Relaxed structures: NaLiClI

Superlattices of NaLiClI and KLiClI were built with (0001) interfaces. Each has n planes of Na and then n of K, and n was varied. Indices refer to the conventional cell of the ordered crystal (R3m). Each stands free: its atoms and lattice relaxed, so the two kinds of layer share one in-plane lattice. The two pure crystals are given unstrained, in the same structure.

NaLiClI (R3m), unstable to distortion according to a learned potential, relaxed in PBE (VASP):
{"group": "R3m", "cell": {"a": 4.157, "c": 20.435}, "sites": [["Cl", "3a", 0, 0, 0.2537], ["I", "3a", 0, 0, 0.7412], ["Li", "3a", 0, 0, 0.9932], ["Na", "3a", 0, 0, 0.5119]]}

KNaLi2Cl2I2 (R3m), 2 + 2 superlattice, unstable to distortion according to a learned potential, relaxed in PBE (VASP):
{"group": "R3m", "cell": {"a": 4.252, "c": 85.002}, "sites": [["Cl", "3a", 0, 0, 0.0643], ["Cl", "3a", 0, 0, 0.3188], ["Cl", "3a", 0, 0, 0.5644], ["Cl", "3a", 0, 0, 0.8099], ["I", "3a", 0, 0, 0.1798], ["I", "3a", 0, 0, 0.4343], ["I", "3a", 0, 0, 0.6887], ["I", "3a", 0, 0, 0.9341], ["K", "3a", 0, 0, 0.63], ["K", "3a", 0, 0, 0.8756], ["Li", "3a", 0, 0, 0.0029], ["Li", "3a", 0, 0, 0.2486], ["Li", "3a", 0, 0, 0.4942], ["Li", "3a", 0, 0, 0.7486], ["Na", "3a", 0, 0, 0.1257], ["Na", "3a", 0, 0, 0.3801]]}

KLiClI (R3m), unstable to distortion according to a learned potential, relaxed in PBE (VASP):
{"group": "R3m", "cell": {"a": 4.359, "c": 22.011}, "sites": [["Cl", "3a", 0, 0, 0.2604], ["I", "3a", 0, 0, 0.7327], ["K", "3a", 0, 0, 0.511], ["Li", "3a", 0, 0, 0.9959]]}
